Relaxed structures: TiCo2

The amount of Re in TiCo2 was varied, by putting it in place of one Ti atom in cells of 24 and 12 atoms. In each cell the atoms and the lattice relaxed.

Re substituting for Ti in TiCo2 (Fd-3m), 12.5% Re, spin-polarized, relaxed in PBEsol:
{"group": "P-43m", "cell": {"a": 6.55}, "sites": [["Co", "4e", 0.1243, 0.1243, 0.1243], ["Co", "12i", 0.1264, 0.3756, 0.3756], ["Re", "1b", 0.5, 0.5, 0.5], ["Ti", "3d", 0, 0, 0.5], ["Ti", "4e", 0.2559, 0.2559, 0.7441]]}

Re substituting for Ti in TiCo2 (Fd-3m), 25% Re, spin-polarized, relaxed in PBEsol:
{"group": "P-4m2", "cell": {"a": 4.622, "c": 6.549}, "sites": [["Co", "4j", 0, 0.2473, 0.3738], ["Co", "4k", 0.2481, 0.5, 0.1241], ["Re", "1a", 0, 0, 0], ["Ti", "1c", 0.5, 0.5, 0.5], ["Ti", "2g", 0, 0.5, 0.7606]]}
